Relaxed structures: K2ScTlI6

In K2ScTlI6, one I atom in 24 (site 2 of 2) was replaced by Se, Br or Te. All runs used one cell of 40 atoms, in which the atoms and the lattice relaxed.

K2ScTlI6 (R3), relaxed in HSE06 (our DFT code):
{"group": "R3", "cell": {"a": 8.541, "c": 21.899}, "sites": [["I", "9b", 0.033, 0.4112, 0.4365], ["I", "9b", 0.0772, 0.6989, 0.283], ["K", "3a", 0, 0, 0.0003], ["K", "3a", 0, 0, 0.489], ["Sc", "3a", 0, 0, 0.6958], ["Tl", "3a", 0, 0, 0.2036]]}

K2ScTlI6 (R3), relaxed in SG4 (VASP):
{"group": "R3", "cell": {"a": 8.468, "c": 21.198}, "sites": [["I", "9b", 0.0302, 0.417, 0.4394], ["I", "9b", 0.081, 0.7057, 0.2823], ["K", "3a", 0, 0, 0.4859], ["K", "3a", 0, 0, 0.9971], ["Sc", "3a", 0, 0, 0.6965], ["Tl", "3a", 0, 0, 0.2027]]}

Se substituting for I (site 2 of 2) in K2ScTlI6 (R3), 1 in 24, spin-polarized, relaxed in HSE06 (our DFT code):
40
Lattice="-8.4998 4.8474 -7.264 0.0331 9.8625 7.3407 8.5239 4.8992 -7.2566" pbc="T T T"
K -4.242 7.379 -10.684
K 0.024 14.611 -10.563
I -0.817 7.587 -9.668
I -1.426 11.553 -9.517
I 2.671 9.811 -9.14
Sc 0.1 9.711 -7.879
K 0.023 5.019 -7.342
K -4.102 12.154 -7.266
K 8.473 4.946 -7.2
K 4.32 12.272 -7.04
I -3.242 4.55 -6.155
I 5.087 4.647 -6.243
I -7.003 7.874 -6.175
I 0.925 11.97 -6.187
I -2.169 9.234 -6.062
I 6.276 9.492 -6.077
I -2.925 15.273 -6.086
I 2.04 16.978 -6.054
Se 0.854 8.008 -6.035
Tl 3.63 7.476 -4.781
Tl 0.022 14.75 -4.443
Tl -4.272 7.163 -4.218
K 4.455 17.048 -3.372
K 0.078 9.926 -3.275
I -0.803 2.739 -2.255
I 2.401 5.339 -2.264
I 3.461 10.031 -2.252
I 2.806 14.119 -2.306
I -5.117 10.059 -2.168
I 6.69 12.636 -2.153
I -1.872 12.673 -2.237
I -1.437 6.871 -2.107
I -5.685 14.215 -2.141
Sc 0.044 4.93 -0.571
Sc -4.2 12.297 -0.577
Sc 4.264 12.298 -0.609
I -2.751 10.398 1.098
I 1.904 12.075 1.072
I 1.062 7.015 1.192
Tl 0.113 9.819 2.898

Se substituting for I (site 2 of 2) in K2ScTlI6 (R3), 1 in 24, spin-polarized, relaxed in PBEsol (our DFT code):
40
Lattice="-8.4145 4.783 -6.8244 0.0009 9.765 6.9565 8.4037 4.7775 -6.815" pbc="T T T"
K -0.081 9.625 -13.457
K 4.431 6.944 -9.893
K -4.238 7.421 -9.939
K 0.011 14.23 -9.675
I -0.787 7.417 -9.242
I -1.61 11.217 -9.115
I 2.667 9.573 -8.496
Sc 0.023 9.511 -7.436
K 0.076 4.964 -6.916
K -4.074 11.958 -6.694
K 4.206 12.053 -6.302
I 4.883 4.656 -6.018
I 0.742 11.868 -5.928
I -3.111 4.484 -5.674
I -6.869 7.773 -5.74
I -2.276 9.037 -5.694
I 6.173 9.22 -5.578
I -3.048 15.101 -5.571
Se 0.718 7.898 -5.528
I 2.024 16.783 -5.529
Tl 3.424 7.407 -4.687
Tl -0.069 14.574 -4.246
Tl -4.238 7.016 -3.835
K 0.044 9.843 -2.939
I 2.72 13.738 -2.472
I -0.693 2.719 -2.201
I 2.334 5.42 -2.198
I 3.464 9.771 -2.226
I -1.867 12.601 -2.171
I -5.02 9.958 -2.056
I 6.624 12.395 -2.029
I -5.626 14.126 -1.974
I -1.486 6.835 -1.888
Sc 4.143 12.085 -0.635
Sc 0.037 4.888 -0.482
Sc -4.139 12.192 -0.486
I 1.772 11.888 0.963
I -2.666 10.283 1.104
I 1.043 6.893 1.317
Tl 0.117 9.699 2.826

Se substituting for I (site 2 of 2) in K2ScTlI6 (R3), 1 in 24, spin-polarized, relaxed in r2SCAN (our DFT code):
40
Lattice="-8.4962 4.8399 -7.1107 0.0222 9.8516 7.2013 8.5017 4.8683 -7.0971" pbc="T T T"
K 4.447 7.13 -10.416
K -4.28 7.402 -10.427
K 0.039 14.526 -10.26
I -0.852 7.526 -9.501
I -1.477 11.468 -9.425
I 2.668 9.716 -8.877
Sc 0.037 9.656 -7.703
K 0.054 4.997 -7.198
K -4.097 12.121 -7.128
K 8.448 4.928 -6.994
K 4.277 12.219 -6.762
I 5.038 4.659 -6.143
I 0.841 11.968 -6.076
I -3.183 4.557 -5.969
I -6.94 7.861 -6.044
I -2.285 9.22 -5.929
I 6.274 9.429 -5.884
I -2.979 15.229 -5.913
Se 0.782 7.974 -5.836
I 2.033 16.97 -5.839
Tl 3.552 7.492 -4.793
Tl -0.022 14.73 -4.354
Tl -4.287 7.123 -4.048
K 0.042 9.916 -3.158
I 2.783 14.039 -2.367
I 2.384 5.391 -2.297
I 3.462 9.971 -2.288
I -0.767 2.739 -2.247
I -1.873 12.676 -2.221
I -5.105 10.037 -2.111
I 6.697 12.575 -2.12
I -5.683 14.22 -2.083
I -1.465 6.888 -2.032
Sc 4.233 12.248 -0.622
Sc 0.059 4.939 -0.547
Sc -4.185 12.296 -0.529
I 1.852 12.024 1.031
I -2.719 10.373 1.116
I 1.094 7.012 1.224
Tl 0.116 9.796 2.891

Br substituting for I (site 2 of 2) in K2ScTlI6 (R3), 1 in 24, relaxed in HSE06 (our DFT code):
40
Lattice="-8.4957 4.9026 -7.2424 -0.0083 9.8574 7.2886 8.5487 4.9236 -7.2915" pbc="T T T"
K 4.315 7.371 -10.682
K -4.217 7.384 -10.63
K 0.037 14.699 -10.61
I -1.478 11.647 -9.551
I -0.852 7.574 -9.517
I 2.407 10.129 -9.496
Sc 0.038 9.777 -7.868
K 4.276 12.308 -7.276
K 0.098 5.066 -7.169
I 5.25 4.6 -6.171
Br 1.265 8.091 -6.237
I -2.326 9.56 -6.17
I 6.224 9.598 -6.178
I 0.951 11.98 -6.194
I 2.003 16.976 -6.167
I -3.237 4.568 -6.135
I -7.125 7.917 -6.144
I -2.876 15.324 -6.126
Tl 4.178 7.409 -4.529
Tl -4.243 7.344 -4.406
Tl 0.038 14.756 -4.405
K 0.021 9.823 -3.458
I -0.88 2.706 -2.258
I 2.365 5.272 -2.274
I 3.365 10.108 -2.262
I -1.457 6.825 -2.228
I -5.111 10.098 -2.247
I -1.803 12.629 -2.173
I 6.648 12.634 -2.247
I -5.667 14.202 -2.21
I 2.812 14.233 -2.221
Sc 0.008 4.918 -0.623
Sc -4.202 12.299 -0.601
Sc 4.275 12.32 -0.623
K 4.278 7.39 -0.029
K -8.492 14.746 0.031
I 0.978 7.024 1.134
I -2.876 10.384 1.147
I 1.945 12.104 1.114
Tl 0.036 9.841 2.837

Br substituting for I (site 2 of 2) in K2ScTlI6 (R3), 1 in 24, relaxed in PBEsol (our DFT code):
40
Lattice="-8.3707 4.8372 -6.9261 -0.0126 9.7367 6.9829 8.4339 4.859 -6.985" pbc="T T T"
K 0.079 9.681 -13.887
K -4.155 7.298 -10.082
K 4.265 7.279 -10.142
K 0.042 14.492 -10.05
I -0.795 7.454 -9.184
I 2.367 10.044 -9.176
I -1.515 11.463 -9.235
Sc 0.031 9.657 -7.557
K -4.159 12.14 -6.904
K 4.216 12.15 -6.921
K 0.119 5.017 -6.794
I 5.174 4.555 -5.878
Br 1.279 8.006 -5.932
I -2.306 9.414 -5.885
I 6.125 9.451 -5.887
I 0.91 11.865 -5.931
I 1.971 16.735 -5.877
I -3.19 4.522 -5.835
I -7.008 7.807 -5.832
I -2.818 15.128 -5.811
Tl 4.097 7.317 -4.334
Tl -4.178 7.245 -4.196
Tl 0.041 14.569 -4.202
K 0.034 9.701 -3.243
I -0.822 2.655 -2.243
I 2.334 5.247 -2.237
I -1.464 6.727 -2.189
I -4.991 9.955 -2.23
I 3.368 9.96 -2.243
I 6.568 12.507 -2.219
I -5.605 14.003 -2.181
I 2.747 14.031 -2.198
I -1.75 12.507 -2.123
Sc 0.006 4.852 -0.599
Sc -4.133 12.14 -0.581
Sc 4.22 12.166 -0.606
I 0.954 6.939 1.143
I -2.822 10.248 1.147
I 1.904 11.931 1.094
Tl 0.037 9.712 2.741

Br substituting for I (site 2 of 2) in K2ScTlI6 (R3), 1 in 24, relaxed in r2SCAN (our DFT code):
40
Lattice="-8.4686 4.8927 -7.1342 -0.0119 9.8381 7.1844 8.5256 4.9119 -7.1886" pbc="T T T"
K 4.305 7.353 -10.505
K -4.201 7.376 -10.447
K 0.041 14.657 -10.42
I -1.503 11.615 -9.467
I -0.842 7.54 -9.404
I 2.404 10.111 -9.394
Sc 0.026 9.764 -7.765
K 4.264 12.281 -7.169
K 0.115 5.065 -7.031
I 5.246 4.602 -6.064
Br 1.267 8.08 -6.121
I -2.343 9.535 -6.069
I 6.191 9.574 -6.07
I 0.942 11.983 -6.108
I 1.981 16.934 -6.065
I -3.215 4.573 -6.021
I -7.09 7.887 -6.033
I -2.856 15.277 -6.013
Tl 4.131 7.4 -4.468
Tl -4.23 7.326 -4.314
Tl 0.039 14.724 -4.318
K 0.025 9.804 -3.397
I -0.874 2.693 -2.26
I 2.364 5.271 -2.276
I -5.085 10.07 -2.251
I 3.36 10.076 -2.268
I -1.459 6.821 -2.221
I -1.772 12.609 -2.157
I 6.641 12.608 -2.249
I -5.649 14.178 -2.208
I 2.796 14.206 -2.217
Sc 0.007 4.908 -0.61
Sc -4.183 12.273 -0.589
Sc 4.264 12.292 -0.614
K 4.261 7.378 -0.03
K -8.465 14.717 0.033
I 0.984 7.02 1.147
I 1.921 12.067 1.116
I -2.859 10.347 1.156
Tl 0.035 9.816 2.827

Br substituting for I (site 2 of 2) in K2ScTlI6 (R3), 1 in 24, relaxed in SG4 (VASP):
40
Lattice="-8.4091 4.8529 -7.0221 -0.0082 9.7702 7.0755 8.4658 4.8761 -7.073" pbc="T T T"
K 0.074 9.715 -14.043
K 4.276 7.3 -10.302
K -4.176 7.319 -10.249
K 0.044 14.543 -10.218
I -0.782 7.473 -9.286
I 2.359 10.103 -9.282
I -1.534 11.48 -9.341
Sc 0.03 9.684 -7.654
K -4.177 12.179 -6.982
K 4.226 12.192 -6.986
K 0.111 5.022 -6.872
I 5.158 4.577 -5.975
Br 1.302 8.054 -6.031
I -2.308 9.413 -5.985
I 6.165 9.455 -5.977
I 0.868 11.915 -6.033
I 1.989 16.757 -5.97
I -3.245 4.543 -5.931
I -7.008 7.865 -5.941
I -2.801 15.204 -5.918
Tl 4.14 7.338 -4.361
Tl -4.198 7.272 -4.243
Tl 0.039 14.618 -4.245
K 0.027 9.74 -3.312
I 2.332 5.288 -2.252
I -0.808 2.663 -2.247
I -1.49 6.732 -2.199
I -4.985 9.984 -2.236
I 3.402 9.994 -2.25
I 6.584 12.576 -2.227
I -5.647 14.03 -2.19
I 2.742 14.058 -2.206
I -1.774 12.578 -2.136
Sc 0.007 4.873 -0.609
Sc -4.152 12.182 -0.586
Sc 4.239 12.207 -0.612
I 0.924 6.977 1.131
I -2.805 10.31 1.138
I 1.929 11.937 1.094
Tl 0.037 9.748 2.792

Te substituting for I (site 2 of 2) in K2ScTlI6 (R3), 1 in 24, spin-polarized, relaxed in HSE06 (our DFT code):
40
Lattice="-8.5306 4.8759 -7.2955 0.0249 9.9061 7.373 8.5229 4.8998 -7.2689" pbc="T T T"
K 4.367 7.243 -10.729
K -4.306 7.37 -10.735
K -0.029 14.698 -10.602
I -0.927 7.632 -9.659
I -1.526 11.65 -9.566
I 2.526 9.927 -9.277
Sc -0.015 9.793 -7.924
K 8.488 4.937 -7.242
K -4.168 12.208 -7.185
K 4.258 12.321 -7.144
I 5.128 4.61 -6.255
I 0.851 12.058 -6.254
I -3.278 4.564 -6.216
I -7.139 7.914 -6.119
Te 1.207 7.93 -6.115
I -2.219 9.376 -6.071
I 6.217 9.595 -6.112
I -2.934 15.33 -6.091
I 1.989 17.038 -6.068
Tl 4.064 7.383 -4.448
Tl -0.007 14.819 -4.441
Tl -4.282 7.24 -4.32
K 0.093 10 -3.299
I -1.934 12.695 -2.275
I 2.816 14.142 -2.304
I -0.843 2.752 -2.23
I 2.424 5.277 -2.154
I -1.408 6.888 -2.167
I -5.171 10.108 -2.185
I 3.438 10.061 -2.183
I -5.743 14.248 -2.167
I 6.684 12.66 -2.147
Sc 0.018 4.954 -0.558
Sc -4.254 12.342 -0.587
Sc 4.272 12.329 -0.583
K 0.018 14.804 -0.09
I -2.82 10.449 1.105
I 1.913 12.106 1.11
I 1.01 7.062 1.203
Tl 0.052 9.869 2.907

Te substituting for I (site 2 of 2) in K2ScTlI6 (R3), 1 in 24, spin-polarized, relaxed in PBEsol (our DFT code):
40
Lattice="-8.3997 4.7765 -6.8706 -0.0078 9.7781 7.0311 8.4459 4.7941 -6.9124" pbc="T T T"
K 0.002 9.606 -13.649
K 4.432 7.034 -10.069
K -4.221 7.315 -10.041
K 0.004 14.262 -9.768
I -0.803 7.431 -9.287
I -1.71 11.275 -9.229
I 2.567 9.74 -8.878
Sc 0.03 9.613 -7.604
K -4.095 11.989 -6.66
K 4.218 12.076 -6.641
I 0.762 12.007 -6.152
I 5.024 4.566 -5.983
I -3.149 4.478 -5.802
I -6.982 7.747 -5.663
I -2.152 9.164 -5.724
I 6.158 9.336 -5.707
I 2.03 16.743 -5.658
Te 1.001 7.889 -5.576
I -2.924 15.077 -5.606
Tl 3.827 7.27 -4.4
Tl 0.018 14.573 -4.207
Tl -4.164 7.101 -4.002
K 0.108 9.922 -2.898
I 2.775 13.821 -2.346
I -0.725 2.705 -2.174
I 3.497 9.819 -2.17
I -1.904 12.601 -2.207
I 2.398 5.3 -2.062
I -5.03 9.96 -2.13
I -1.408 6.817 -1.988
I 6.656 12.427 -2.047
I -5.676 14.079 -2.012
Sc 4.22 12.097 -0.577
Sc 0.029 4.884 -0.458
Sc -4.173 12.169 -0.514
K 0.072 14.632 0.009
I 1.843 11.862 1.033
I -2.725 10.273 1.099
I 1 6.917 1.336
Tl 0.048 9.718 2.849

Te substituting for I (site 2 of 2) in K2ScTlI6 (R3), 1 in 24, spin-polarized, relaxed in r2SCAN (our DFT code):
40
Lattice="-8.507 4.8484 -7.1632 0.0234 9.8829 7.2627 8.518 4.8814 -7.1528" pbc="T T T"
K 4.395 7.199 -10.514
K -4.294 7.348 -10.525
K -0.005 14.61 -10.358
I -0.908 7.578 -9.549
I -1.56 11.577 -9.472
I 2.547 9.884 -9.149
Sc -0.004 9.742 -7.803
K 8.479 4.92 -7.098
K -4.142 12.16 -7.042
K 4.255 12.272 -6.997
I 5.119 4.613 -6.152
I 0.838 12.05 -6.176
I -3.239 4.555 -6.075
I -7.087 7.863 -5.977
I -2.236 9.328 -5.962
I 6.217 9.554 -5.978
Te 1.162 7.893 -5.946
I -2.918 15.261 -5.942
I 2.001 16.977 -5.924
Tl 4.036 7.367 -4.407
Tl 0.006 14.768 -4.339
Tl -4.256 7.211 -4.192
K 0.097 9.985 -3.204
I -1.924 12.671 -2.27
I 2.813 14.085 -2.318
I -0.816 2.742 -2.223
I 3.455 10.007 -2.188
I -5.144 10.066 -2.172
I 2.441 5.285 -2.144
I -1.401 6.891 -2.132
I 6.699 12.619 -2.13
I -5.733 14.22 -2.125
Sc -4.232 12.305 -0.556
Sc 4.271 12.283 -0.576
Sc 0.035 4.949 -0.531
K 0.03 14.757 -0.087
I -2.785 10.396 1.113
I 1.893 12.058 1.101
I 1.03 7.055 1.237
Tl 0.054 9.85 2.909
